Relaxed structures: TaWMo4CuIr

Biaxial strain was applied to TaWMo4CuIr in the (010) plane. Positive strain is tensile. Indices refer to the conventional cell of the ordered crystal (Pmm2). The atoms and the rest of the lattice relaxed, so that the only stress is the imposed one.

TaWMo4CuIr (Pmm2), relaxed in HISS:
{"group": "Pmm2", "cell": {"a": 4.89, "b": 4.904, "c": 5.032}, "sites": [["Cu", "1a", 0, 0, 0.993], ["Ir", "1d", 0.5, 0.5, 0.5062], ["Mo", "2e", 0.2449, 0, 0.4898], ["Mo", "2h", 0.5, 0.2515, 0.0101], ["Ta", "1b", 0, 0.5, 0.7493], ["W", "1b", 0, 0.5, 0.2517]]}

TaWMo4CuIr (Pmm2), +1% biaxial strain in the (010) plane, relaxed in r2SCAN:
{"group": "Pmm2", "cell": {"a": 4.922, "b": 4.98, "c": 5.076}, "sites": [["Cu", "1a", 0, 0, 0.0054], ["Ir", "1d", 0.5, 0.5, 0.4944], ["Mo", "2f", 0.2499, 0.5, 0.9922], ["Mo", "2g", 0, 0.2448, 0.5089], ["Ta", "1c", 0.5, 0, 0.2495], ["W", "1c", 0.5, 0, 0.7484]]}

TaWMo4CuIr (Pmm2), +1% biaxial strain in the (010) plane, relaxed in PBEsol:
{"group": "Pmm2", "cell": {"a": 4.894, "b": 4.958, "c": 5.044}, "sites": [["Cu", "1a", 0, 0, 0.0031], ["Ir", "1d", 0.5, 0.5, 0.497], ["Mo", "2f", 0.2498, 0.5, 0.9943], ["Mo", "2g", 0, 0.2461, 0.5068], ["Ta", "1c", 0.5, 0, 0.2493], ["W", "1c", 0.5, 0, 0.7483]]}

TaWMo4CuIr (Pmm2), +1% biaxial strain in the (010) plane, relaxed in HSE06:
{"group": "Pmm2", "cell": {"a": 4.894, "b": 4.951, "c": 5.092}, "sites": [["Cu", "1a", 0, 0, 0.0095], ["Ir", "1d", 0.5, 0.5, 0.4906], ["Mo", "2f", 0.2514, 0.5, 0.9865], ["Mo", "2g", 0, 0.2426, 0.5134], ["Ta", "1c", 0.5, 0, 0.2509], ["W", "1c", 0.5, 0, 0.749]]}

TaWMo4CuIr (Pmm2), +1% biaxial strain in the (010) plane, relaxed in HISS:
{"group": "Pmm2", "cell": {"a": 4.88, "b": 4.938, "c": 5.082}, "sites": [["Cu", "1a", 0, 0, 0.0083], ["Ir", "1d", 0.5, 0.5, 0.4924], ["Mo", "2f", 0.2517, 0.5, 0.9877], ["Mo", "2g", 0, 0.2438, 0.5125], ["Ta", "1c", 0.5, 0, 0.251], ["W", "1c", 0.5, 0, 0.7479]]}

TaWMo4CuIr (Pmm2), +2% biaxial strain in the (010) plane, relaxed in r2SCAN:
{"group": "Pmm2", "cell": {"a": 4.895, "b": 5.029, "c": 5.126}, "sites": [["Cu", "1a", 0, 0, 0.0064], ["Ir", "1d", 0.5, 0.5, 0.4932], ["Mo", "2f", 0.2502, 0.5, 0.9906], ["Mo", "2g", 0, 0.2438, 0.5109], ["Ta", "1c", 0.5, 0, 0.2496], ["W", "1c", 0.5, 0, 0.7478]]}

TaWMo4CuIr (Pmm2), +2% biaxial strain in the (010) plane, relaxed in PBEsol:
{"group": "Pmm2", "cell": {"a": 4.866, "b": 5.007, "c": 5.094}, "sites": [["Cu", "1a", 0, 0, 0.0033], ["Ir", "1d", 0.5, 0.5, 0.4967], ["Mo", "2f", 0.2501, 0.5, 0.9936], ["Mo", "2g", 0, 0.2455, 0.5079], ["Ta", "1c", 0.5, 0, 0.2494], ["W", "1c", 0.5, 0, 0.7475]]}

TaWMo4CuIr (Pmm2), +2% biaxial strain in the (010) plane, relaxed in HSE06:
{"group": "Pmm2", "cell": {"a": 4.868, "b": 5.0, "c": 5.143}, "sites": [["Cu", "1a", 0, 0, 0.0114], ["Ir", "1d", 0.5, 0.5, 0.488], ["Mo", "2f", 0.2518, 0.5, 0.9831], ["Mo", "2g", 0, 0.2408, 0.5168], ["Ta", "1c", 0.5, 0, 0.2516], ["W", "1c", 0.5, 0, 0.7492]]}

TaWMo4CuIr (Pmm2), +2% biaxial strain in the (010) plane, relaxed in HISS:
{"group": "Pmm2", "cell": {"a": 4.855, "b": 4.987, "c": 5.133}, "sites": [["Cu", "1a", 0, 0, 0.01], ["Ir", "1d", 0.5, 0.5, 0.4897], ["Mo", "2f", 0.2518, 0.5, 0.9848], ["Mo", "2g", 0, 0.2424, 0.5158], ["Ta", "1c", 0.5, 0, 0.2513], ["W", "1c", 0.5, 0, 0.7477]]}

TaWMo4CuIr (Pmm2), +3% biaxial strain in the (010) plane, relaxed in r2SCAN:
{"group": "Pmm2", "cell": {"a": 4.868, "b": 5.079, "c": 5.176}, "sites": [["Cu", "1a", 0, 0, 0.0088], ["Ir", "1d", 0.5, 0.5, 0.4894], ["Mo", "2f", 0.2503, 0.5, 0.9871], ["Mo", "2g", 0, 0.242, 0.5148], ["Ta", "1c", 0.5, 0, 0.25], ["W", "1c", 0.5, 0, 0.7479]]}

TaWMo4CuIr (Pmm2), +3% biaxial strain in the (010) plane, relaxed in PBEsol:
{"group": "Pmm2", "cell": {"a": 4.839, "b": 5.056, "c": 5.144}, "sites": [["Cu", "1a", 0, 0, 0.0037], ["Ir", "1d", 0.5, 0.5, 0.496], ["Mo", "2f", 0.2504, 0.5, 0.9926], ["Mo", "2g", 0, 0.2447, 0.5095], ["Ta", "1c", 0.5, 0, 0.2494], ["W", "1c", 0.5, 0, 0.7467]]}

TaWMo4CuIr (Pmm2), +3% biaxial strain in the (010) plane, relaxed in HSE06:
{"group": "Pmm2", "cell": {"a": 4.839, "b": 5.049, "c": 5.193}, "sites": [["Cu", "1a", 0, 0, 0.0157], ["Ir", "1d", 0.5, 0.5, 0.4796], ["Mo", "2f", 0.2525, 0.5, 0.9763], ["Mo", "2g", 0, 0.2353, 0.5237], ["Ta", "1c", 0.5, 0, 0.2533], ["W", "1c", 0.5, 0, 0.7514]]}

TaWMo4CuIr (Pmm2), +3% biaxial strain in the (010) plane, relaxed in HISS:
{"group": "Pmm2", "cell": {"a": 4.821, "b": 5.036, "c": 5.183}, "sites": [["Cu", "1a", 0, 0, 0.017], ["Ir", "1d", 0.5, 0.5, 0.4761], ["Mo", "2f", 0.2526, 0.5, 0.9738], ["Mo", "2g", 0, 0.234, 0.5263], ["Ta", "1c", 0.5, 0, 0.2546], ["W", "1c", 0.5, 0, 0.7519]]}

TaWMo4CuIr (Pmm2), +3% biaxial strain in the (010) plane, other dimensions held, relaxed in r2SCAN:
{"group": "Pmm2", "cell": {"a": 4.951, "b": 5.079, "c": 5.176}, "sites": [["Cu", "1a", 0, 0, 0.0087], ["Ir", "1d", 0.5, 0.5, 0.49], ["Mo", "2f", 0.251, 0.5, 0.9871], ["Mo", "2g", 0, 0.2424, 0.514], ["Ta", "1c", 0.5, 0, 0.2506], ["W", "1c", 0.5, 0, 0.7484]]}

TaWMo4CuIr (Pmm2), +3% biaxial strain in the (010) plane, other dimensions held, relaxed in PBEsol:
{"group": "Pmm2", "cell": {"a": 4.924, "b": 5.056, "c": 5.144}, "sites": [["Cu", "1a", 0, 0, 0.0044], ["Ir", "1d", 0.5, 0.5, 0.4953], ["Mo", "2f", 0.2509, 0.5, 0.9917], ["Mo", "2g", 0, 0.2451, 0.5098], ["Ta", "1c", 0.5, 0, 0.2499], ["W", "1c", 0.5, 0, 0.7473]]}

TaWMo4CuIr (Pmm2), +3% biaxial strain in the (010) plane, other dimensions held, relaxed in HSE06:
{"group": "Pmm2", "cell": {"a": 4.923, "b": 5.049, "c": 5.193}, "sites": [["Cu", "1a", 0, 0, 0.0149], ["Ir", "1d", 0.5, 0.5, 0.4815], ["Mo", "2f", 0.2529, 0.5, 0.9765], ["Mo", "2g", 0, 0.2356, 0.5224], ["Ta", "1c", 0.5, 0, 0.2539], ["W", "1c", 0.5, 0, 0.7518]]}

TaWMo4CuIr (Pmm2), +3% biaxial strain in the (010) plane, other dimensions held, relaxed in HISS:
{"group": "Pmm2", "cell": {"a": 4.907, "b": 5.036, "c": 5.183}, "sites": [["Cu", "1a", 0, 0, 0.0113], ["Ir", "1d", 0.5, 0.5, 0.4882], ["Mo", "2f", 0.2526, 0.5, 0.9814], ["Mo", "2g", 0, 0.2408, 0.5185], ["Ta", "1c", 0.5, 0, 0.2526], ["W", "1c", 0.5, 0, 0.748]]}
